Relaxed structures: AlB2As3

Films of AlB2As3 with (100) faces were cut to different thicknesses. Each has the bulk's composition, and bare surfaces. Indices refer to the conventional cell of the ordered crystal (I-4m2). On the cubic axes of the simpler crystal in which B and Al aren't told apart, (100) is of the type {110}. The in-plane lattice was held at the bulk's, and all atoms relaxed.

The (100) surface of AlB2As3 (I-4m2), 3.5 Å film, relaxed in r2SCAN:
12
Lattice="3.5589 0 0 0 15.6686 0 0 0 14.7747" pbc="T T F"
As 1.779 2.99 4.874
B 1.779 1.165 5.741
As 0 0.248 6.084
Al 0 3.778 6.179
B 0 14.039 6.635
As 1.779 13.033 6.686
As 0 5.199 8.089
B 1.779 6.205 8.14
Al 1.779 11.613 8.595
As 1.779 8.082 8.691
B 0 9 9.033
As 0 10.824 9.9

The (100) surface of AlB2As3 (I-4m2), 3.5 Å film, relaxed in PBEsol:
12
Lattice="3.5428 0 0 0 15.6526 0 0 0 14.7747" pbc="T T F"
As 1.771 2.963 4.843
B 1.771 1.179 5.794
As 0 0.272 6.174
Al 0 3.739 6.183
As 1.771 13.029 6.7
B 0 14.036 6.696
As 0 5.203 8.075
B 1.771 6.21 8.079
As 1.771 8.099 8.601
Al 1.771 11.565 8.592
B 0 9.005 8.98
As 0 10.79 9.932

The (100) surface of AlB2As3 (I-4m2), 5.3 Å film, relaxed in r2SCAN:
18
Lattice="3.5589 0 0 0 15.6686 0 0 0 16.5493" pbc="T T F"
As 1.779 13.529 6.098
As 1.779 2.078 6.25
Al 0 3.561 6.689
As 1.779 7.952 6.762
B 0 14.368 6.818
B 0 8.868 7.38
As 0 0.111 8.275
B 1.779 1.322 8.275
As 0 5.403 8.275
B 1.779 6.504 8.275
As 0 10.688 8.275
Al 1.779 12.362 8.275
B 0 8.868 9.169
B 0 14.368 9.731
As 1.779 7.952 9.787
Al 0 3.561 9.861
As 1.779 2.078 10.3
As 1.779 13.529 10.451

The (100) surface of AlB2As3 (I-4m2), 5.3 Å film, relaxed in PBEsol:
18
Lattice="3.5428 0 0 0 15.6526 0 0 0 16.5493" pbc="T T F"
As 1.771 13.531 6.087
As 1.771 2.021 6.249
Al 0 3.543 6.722
As 1.771 7.963 6.782
B 0 14.314 6.864
B 0 8.875 7.389
As 0 0.106 8.275
B 1.771 1.314 8.275
As 0 5.419 8.275
B 1.771 6.508 8.275
As 0 10.701 8.275
Al 1.771 12.417 8.275
B 0 8.875 9.16
B 0 14.314 9.685
Al 0 3.543 9.827
As 1.771 7.963 9.767
As 1.771 2.021 10.3
As 1.771 13.531 10.463

The (100) surface of AlB2As3 (I-4m2), 7.1 Å film, relaxed in r2SCAN:
24
Lattice="3.5589 0 0 0 15.6686 0 0 0 18.324" pbc="T T F"
As 1.779 13.497 6.241
As 1.779 2.045 6.363
As 1.779 7.973 6.367
Al 0 3.505 6.815
B 0 8.923 6.935
B 0 14.306 7.008
As 0 5.557 8.069
B 1.779 6.716 8.086
Al 1.779 12.001 8.185
B 1.779 1.227 8.336
As 0 10.385 8.311
As 0 0.044 8.467
As 1.779 7.878 9.857
As 1.779 2.551 10.013
B 0 9.061 9.988
Al 0 4.167 10.139
B 0 14.55 10.238
As 1.779 13.391 10.255
B 1.779 6.472 11.316
B 1.779 1.088 11.389
Al 1.779 11.339 11.509
As 0 0.138 11.957
As 0 9.88 11.961
As 0 5.663 12.083

The (100) surface of AlB2As3 (I-4m2), 7.1 Å film, relaxed in PBEsol:
24
Lattice="3.5428 0 0 0 15.6526 0 0 0 18.324" pbc="T T F"
As 1.771 13.51 6.206
As 1.771 8.084 6.302
As 1.771 1.889 6.409
Al 0 3.41 6.948
B 0 8.991 6.932
B 0 14.18 7.108
As 0 5.602 7.949
B 1.771 6.756 7.948
Al 1.771 12.163 8.226
B 1.771 1.149 8.397
As 0 10.398 8.355
As 0 15.61 8.561
As 1.771 7.784 9.763
B 0 8.975 9.927
As 1.771 2.571 9.969
Al 0 4.337 10.098
As 1.771 13.428 10.376
B 0 14.582 10.376
B 1.771 6.354 11.216
B 1.771 1.165 11.392
Al 1.771 11.236 11.376
As 0 9.715 11.915
As 0 0.258 12.022
As 0 5.684 12.118

The (100) surface of AlB2As3 (I-4m2), 8.9 Å film, relaxed in r2SCAN:
30
Lattice="3.5589 0 0 0 15.6686 0 0 0 20.0987" pbc="T T F"
As 1.779 13.446 6.14
As 1.779 2.156 6.356
As 1.779 7.859 6.448
Al 0 3.606 6.8
B 0 14.266 6.892
B 0 8.825 6.987
Al 1.779 11.932 8.084
As 0 5.582 8.168
As 0 0.041 8.325
B 1.779 1.219 8.283
B 1.779 6.741 8.278
As 0 10.335 8.306
As 1.779 2.368 10.049
Al 0 3.991 10.049
As 1.779 7.91 10.049
B 0 9.121 10.049
As 1.779 13.354 10.049
B 0 14.519 10.049
As 0 0.041 11.774
B 1.779 1.219 11.816
B 1.779 6.741 11.82
As 0 10.335 11.793
As 0 5.582 11.93
Al 1.779 11.932 12.015
B 0 8.825 13.112
B 0 14.266 13.206
Al 0 3.606 13.298
As 1.779 2.156 13.743
As 1.779 7.859 13.651
As 1.779 13.446 13.959

The (100) surface of AlB2As3 (I-4m2), 8.9 Å film, relaxed in PBEsol:
30
Lattice="3.5428 0 0 0 15.6526 0 0 0 20.0987" pbc="T T F"
As 1.771 13.463 6.048
As 1.771 2.096 6.366
As 1.771 7.848 6.46
Al 0 3.592 6.883
B 0 14.188 6.892
B 0 8.806 7.019
Al 1.771 12.039 8.027
As 0 5.607 8.185
B 1.771 1.184 8.281
B 1.771 6.761 8.292
As 0 10.329 8.306
As 0 15.648 8.312
As 1.771 2.313 10.049
Al 0 3.971 10.049
As 1.771 7.923 10.049
B 0 9.137 10.049
As 1.771 13.371 10.049
B 0 14.523 10.049
B 1.771 1.184 11.818
B 1.771 6.761 11.806
As 0 10.329 11.793
As 0 15.648 11.786
As 0 5.607 11.913
Al 1.771 12.039 12.072
B 0 8.806 13.079
Al 0 3.592 13.216
B 0 14.188 13.207
As 1.771 7.848 13.639
As 1.771 2.096 13.732
As 1.771 13.463 14.051
